Tetragonal KNaTe from first principles

KNaTe was modelled from KLiTe (P4/nmm) by replacing Li by Na.

Method
We optimised the atoms and lattice with plane-wave PBEsol in VASP, keeping the symmetry. We then ran the hybrid HSE06@PBE (GPAW) on the result. For comparison we relaxed it with the machine-learned potential PET-OMat-S.

Computing times, on virtual CPUs of a shared Intel Xeon server
Method | k-points | One run
PBEsol (VASP) | 5×5×3 | not given
r2SCAN+D3(BJ) (GPAW) | 5×5×3 | 74 s on 2 CPUs
HSE06@PBE (GPAW) | 3×3×2 | 31 s on 2 CPUs
PET-OMat-S | n/a | under 1 s on 1 CPU
One run is the wall time to compute the 6-atom cell from scratch, at fixed geometry with those k-points, plus any analysis of its bands, orbitals and charges, which differs between methods.

Spin-orbit coupling is left out of the properties listed below, though the crystal holds Te. For the thermal conductivity, force constants were fitted to randomly displaced supercells, with k-meshes of their own, for the phonons' Boltzmann equation with three-phonon, four-phonon and isotope scattering. The crystal is perfect, ordered and at its 0 K volume, and conduction by electrons is left out. With PBEsol, half of 51 measured crystals came within a fifth and nine in ten within a factor of 1.7, not counting the softest and most anharmonic, for which no value is given. Heat that tunnels between modes is added, by Wigner's formula. For soft crystals, as here, the conductivity has typically come out a fifth too low. A random alloy can conduct several times less than an ordered one. A learned potential lacks long-range dipole forces, and is typically 10 to 25% from DFT.

Structure
The crystal is tetragonal, P4/nmm (No. 129, origin choice 1), with a = 4.984 Å, c = 8.263 Å. Its sites are Na 2a (0, 0, 0); K 2c (0, 1/2, 0.350); Te 2c (1/2, 0, 0.227).

Stability
At 0 K, PBEsol finds no imaginary vibration at the zone centre.

Properties
Method | Band gap (eV) | Formation energy (eV/atom) | Volume per atom (Å³) | Mean lattice thermal conductivity at 300 K (W/(m K))
PBEsol | 1.96 | −0.977 | 34.21 | 1.40
HSE06@PBE | 2.80 | n/a | n/a | n/a
PET-OMat-S | n/a | −1.014 | 35.85 | 1.11

In PBEsol the gap is direct; the valence edge is mainly Te p; the conduction edge is mainly Te s and Na s.

Experiment
A sample of this composition has been made, with a cell that fits Pnma (Hitzbleck et al., 1989).